Relaxed structures: PbSnSeTe

Films of PbSnSeTe with (11-20) faces were cut to different thicknesses. Each has the bulk's composition, and bare surfaces. The in-plane lattice was held at the bulk's, and all atoms relaxed.

The (11-20) surface of PbSnSeTe (R3m), 4.4 Å film, relaxed in PBEsol (VASP):
8
Lattice="7.5832 0.0007 0 -2.5309 7.1524 0 0 0 15.1904" pbc="T T F"
Te 3.75 5.326 6.491
Sn 3.698 0.049 6.689
Pb -1.2 3.538 6.677
Se 1.331 1.817 6.781
Se 0.065 5.393 8.409
Sn 2.433 3.626 8.501
Pb -2.466 7.114 8.514
Te 5.015 1.749 8.699

The (11-20) surface of PbSnSeTe (R3m), 6.6 Å film, relaxed in PBEsol (VASP):
12
Lattice="7.5832 0.0007 0 -2.5309 7.1524 0 0 0 17.3807" pbc="T T F"
Te 3.861 5.228 6.448
Pb -1.277 3.762 6.593
Sn 3.446 0.101 6.664
Se 1.457 1.708 6.709
Te 5.077 1.762 8.69
Sn 2.546 3.546 8.69
Se 0.102 5.346 8.69
Pb -2.494 7.086 8.69
Sn 3.446 0.101 10.716
Se 1.457 1.708 10.671
Pb -1.277 3.762 10.788
Te 3.861 5.228 10.933

The (11-20) surface of PbSnSeTe (R3m), 8.8 Å film, relaxed in PBEsol (VASP):
16
Lattice="7.5832 0.0007 0 -2.5309 7.1524 0 0 0 19.5711" pbc="T T F"
Te 3.765 5.317 6.401
Se 1.37 1.791 6.599
Pb -1.182 3.644 6.639
Sn 3.591 0.006 6.704
Sn 2.439 3.58 8.402
Pb -2.466 7.139 8.441
Te 5.039 1.768 8.607
Se 0.071 5.366 8.565
Se 1.336 1.79 11.006
Te 3.773 5.344 10.964
Pb -1.201 3.563 11.13
Sn 3.704 0.004 11.17
Pb 0.083 0.067 12.932
Sn 2.326 3.582 12.867
Se 0.105 5.367 12.972
Te 5.031 1.741 13.17
